Tetragonal VSn4 from first principles

The starting structure is a calculated one from the Alexandria database (agm003298236).

Structure relaxed by PBEsol in the program VASP. Also run on that structure: r2SCAN (VASP) and rMS-RPBEl (VASP). Relaxed separately: the machine-learned potential PET-OMat-S.

Computing times, on virtual CPUs of a shared Intel Xeon server
Method | k-points | One run
PBEsol (VASP) | 5×5×5 | not given
r2SCAN (VASP) | 5×5×5 | not given
rMS-RPBEl (VASP) | 5×5×5 | not given
PET-OMat-S | n/a | under 1 s on 1 CPU
PBEsol+DMFT (w2dynamics) | 8×8×8 | 4.8 min on 8 CPUs
One run is the wall time to compute the 10-atom cell from scratch, at fixed geometry with those k-points, plus any analysis of its bands, orbitals and charges, which differs between methods. DMFT's k-points and times are for primitive cells, which can have fewer atoms, and one run covers its bands and all the iterations of its loop.

rMS-RPBEl is a regularised meta-GGA “made simple”, meant for molecules on metals. The density of states is a broadened average over interpolated bands, and can be 20% or more from the value at the Fermi level itself. Bulk VSn4 was computed with one antiparallel order, which can lower its symmetry. At its relaxed geometry under PBEsol, the parallel order ends about 25 meV per magnetic atom higher, and no other order was tried. The k-mesh alone can make changes of about 3% in the density of states, so its trend here is hardly resolved.

Tetragonal, I-42m (No. 121), with a = 6.040 Å, c = 6.477 Å
V 2a (0, 0, 0)
Sn 8i (0.214, 0.214, 0.317)

At 0 K, PET-OMat-S finds it unstable, with imaginary vibration at the zone centre (down to 29i cm⁻¹).

Formation energy (eV/atom): PBEsol gives −0.013, PET-OMat-S gives 0.043
Volume per atom (Å³): PBEsol gives 23.63, PET-OMat-S gives 24.86
Density of states within 0.4 eV of E_F (states/eV per atom): PBEsol gives 0.62, r2SCAN gives 0.40, rMS-RPBEl gives 0.46

It has no band gap in PBEsol, and the states at the Fermi level are mainly V d and Sn p. Dynamical mean-field theory (PBEsol+DMFT in w2dynamics; U = 4.9 eV and J = 0.64 eV on V d) describes the paramagnet at 600 K. Such results depend on U and J. The paramagnet is a metal whose quasiparticles are damped, so its mass enhancement is rough. It has a mass enhancement of 1.6 and unscreened d moments of up to 0.9 μB.